Relaxed structures: Ba2IrCu

In Ba2IrCu, one Cu atom in 7 was replaced by Ag, Pt or Au. All runs used one cell of 28 atoms, in which the atoms and the lattice relaxed.

Ba2IrCu (R3m), relaxed in HSE06:
{"group": "R3m", "cell": {"a": 4.438, "c": 25.101}, "sites": [["Ba", "3a", 0, 0, 0.0021], ["Ba", "3a", 0, 0, 0.1595], ["Cu", "3a", 0, 0, 0.7475], ["Ir", "3a", 0, 0, 0.4142]]}

Ag substituting for Cu in Ba2IrCu (R3m), 1 in 7, relaxed in r2SCAN:
{"group": "R3", "cell": {"a": 11.708, "c": 25.392}, "sites": [["Ag", "3a", 0, 0, 0.7474], ["Ba", "3a", 0, 0, 0.001], ["Ba", "3a", 0, 0, 0.1605], ["Ba", "9b", 0.0487, 0.806, 0.6684], ["Ba", "9b", 0.0489, 0.8065, 0.8266], ["Ba", "9b", 0.1429, 0.429, 0.1607], ["Ba", "9b", 0.143, 0.4292, 0.0012], ["Cu", "9b", 0.0441, 0.8098, 0.4143], ["Cu", "9b", 0.1444, 0.4332, 0.7475], ["Ir", "3a", 0, 0, 0.4143], ["Ir", "9b", 0.0456, 0.8084, 0.0808], ["Ir", "9b", 0.1306, 0.4131, 0.4141]]}

Ag substituting for Cu in Ba2IrCu (R3m), 1 in 7, relaxed in PBEsol:
{"group": "R3", "cell": {"a": 11.591, "c": 24.504}, "sites": [["Ag", "3a", 0, 0, 0.7474], ["Ba", "3a", 0, 0, 0.1617], ["Ba", "3a", 0, 0, 0.9997], ["Ba", "9b", 0.0487, 0.8058, 0.667], ["Ba", "9b", 0.0489, 0.8063, 0.8279], ["Ba", "9b", 0.143, 0.429, 0.1619], ["Ba", "9b", 0.143, 0.4292, 0.9999], ["Cu", "9b", 0.0442, 0.8097, 0.4143], ["Cu", "9b", 0.1445, 0.433, 0.7475], ["Ir", "3a", 0, 0, 0.4143], ["Ir", "9b", 0.046, 0.8086, 0.0808], ["Ir", "9b", 0.1315, 0.4143, 0.4141]]}

Ag substituting for Cu in Ba2IrCu (R3m), 1 in 7, relaxed in HSE06:
{"group": "R3", "cell": {"a": 11.828, "c": 25.088}, "sites": [["Ag", "3a", 0, 0, 0.2526], ["Ba", "3a", 0, 0, 0.8404], ["Ba", "3a", 0, 0, 0.9981], ["Ba", "9b", 0.0466, 0.2373, 0.6646], ["Ba", "9b", 0.0468, 0.2375, 0.5069], ["Ba", "9b", 0.1389, 0.7155, 0.9977], ["Ba", "9b", 0.1394, 0.7158, 0.8407], ["Cu", "9b", 0.0449, 0.2342, 0.9192], ["Cu", "9b", 0.1428, 0.7108, 0.2523], ["Ir", "3a", 0, 0, 0.5857], ["Ir", "9b", 0.0508, 0.252, 0.2526], ["Ir", "9b", 0.1419, 0.7124, 0.5858]]}

Pt substituting for Cu in Ba2IrCu (R3m), 1 in 7, relaxed in r2SCAN:
{"group": "R3", "cell": {"a": 11.626, "c": 25.588}, "sites": [["Ba", "3a", 0, 0, 0.8402], ["Ba", "3a", 0, 0, 0.998], ["Ba", "9b", 0.0494, 0.2379, 0.5062], ["Ba", "9b", 0.0495, 0.238, 0.6656], ["Ba", "9b", 0.1423, 0.7151, 0.8391], ["Ba", "9b", 0.1425, 0.7151, 0.999], ["Cu", "9b", 0.046, 0.2376, 0.9191], ["Cu", "9b", 0.1433, 0.7146, 0.2525], ["Ir", "3a", 0, 0, 0.586], ["Ir", "9b", 0.0489, 0.2428, 0.2525], ["Ir", "9b", 0.1413, 0.7123, 0.5858], ["Pt", "3a", 0, 0, 0.2522]]}

Pt substituting for Cu in Ba2IrCu (R3m), 1 in 7, relaxed in PBEsol:
{"group": "R3", "cell": {"a": 11.514, "c": 24.741}, "sites": [["Ba", "3a", 0, 0, 0.0008], ["Ba", "3a", 0, 0, 0.161], ["Ba", "9b", 0.0484, 0.809, 0.6665], ["Ba", "9b", 0.0485, 0.8087, 0.8287], ["Ba", "9b", 0.1446, 0.4287, 0.1615], ["Ba", "9b", 0.1448, 0.4288, 0], ["Cu", "9b", 0.0475, 0.8098, 0.4142], ["Cu", "9b", 0.1422, 0.4292, 0.7475], ["Ir", "3a", 0, 0, 0.414], ["Ir", "9b", 0.0458, 0.8081, 0.0808], ["Ir", "9b", 0.1388, 0.4233, 0.4142], ["Pt", "3a", 0, 0, 0.7478]]}

Pt substituting for Cu in Ba2IrCu (R3m), 1 in 7, relaxed in HSE06:
{"group": "R3", "cell": {"a": 11.731, "c": 25.383}, "sites": [["Ba", "3a", 0, 0, 0.0031], ["Ba", "3a", 0, 0, 0.1587], ["Ba", "9b", 0.0484, 0.8092, 0.6683], ["Ba", "9b", 0.0484, 0.8089, 0.8268], ["Ba", "9b", 0.145, 0.4289, 0.1595], ["Ba", "9b", 0.1451, 0.4289, 0.0021], ["Cu", "9b", 0.0485, 0.8097, 0.4142], ["Cu", "9b", 0.1415, 0.4279, 0.7475], ["Ir", "3a", 0, 0, 0.414], ["Ir", "9b", 0.0458, 0.808, 0.0808], ["Ir", "9b", 0.1419, 0.4269, 0.4142], ["Pt", "3a", 0, 0, 0.7478]]}

Au substituting for Cu in Ba2IrCu (R3m), 1 in 7, relaxed in r2SCAN:
{"group": "R3", "cell": {"a": 11.697, "c": 25.436}, "sites": [["Au", "3a", 0, 0, 0.2525], ["Ba", "3a", 0, 0, 0.8397], ["Ba", "3a", 0, 0, 0.9989], ["Ba", "9b", 0.0479, 0.2374, 0.6655], ["Ba", "9b", 0.048, 0.2375, 0.506], ["Ba", "9b", 0.1402, 0.7156, 0.9984], ["Ba", "9b", 0.1405, 0.7156, 0.84], ["Cu", "9b", 0.044, 0.2339, 0.9191], ["Cu", "9b", 0.1433, 0.7118, 0.2524], ["Ir", "3a", 0, 0, 0.5858], ["Ir", "9b", 0.0504, 0.2522, 0.2525], ["Ir", "9b", 0.1406, 0.7112, 0.5858]]}

Au substituting for Cu in Ba2IrCu (R3m), 1 in 7, relaxed in PBEsol:
{"group": "R3", "cell": {"a": 11.581, "c": 24.578}, "sites": [["Au", "3a", 0, 0, 0.2526], ["Ba", "3a", 0, 0, 0.0001], ["Ba", "3a", 0, 0, 0.8384], ["Ba", "9b", 0.0479, 0.2375, 0.6667], ["Ba", "9b", 0.048, 0.2375, 0.5048], ["Ba", "9b", 0.14, 0.7155, 0.9996], ["Ba", "9b", 0.1404, 0.7157, 0.8387], ["Cu", "9b", 0.0443, 0.2339, 0.9191], ["Cu", "9b", 0.1432, 0.7117, 0.2524], ["Ir", "3a", 0, 0, 0.5858], ["Ir", "9b", 0.0502, 0.2516, 0.2526], ["Ir", "9b", 0.1409, 0.7116, 0.5858]]}

Au substituting for Cu in Ba2IrCu (R3m), 1 in 7, relaxed in HSE06:
{"group": "R3", "cell": {"a": 11.815, "c": 25.159}, "sites": [["Au", "3a", 0, 0, 0.2526], ["Ba", "3a", 0, 0, 0.8405], ["Ba", "3a", 0, 0, 0.998], ["Ba", "9b", 0.0475, 0.2373, 0.6645], ["Ba", "9b", 0.0476, 0.2373, 0.507], ["Ba", "9b", 0.1401, 0.7157, 0.9977], ["Ba", "9b", 0.1404, 0.7157, 0.8407], ["Cu", "9b", 0.0442, 0.2344, 0.9191], ["Cu", "9b", 0.1431, 0.7121, 0.2524], ["Ir", "3a", 0, 0, 0.5857], ["Ir", "9b", 0.0499, 0.2504, 0.2525], ["Ir", "9b", 0.1405, 0.711, 0.5858]]}
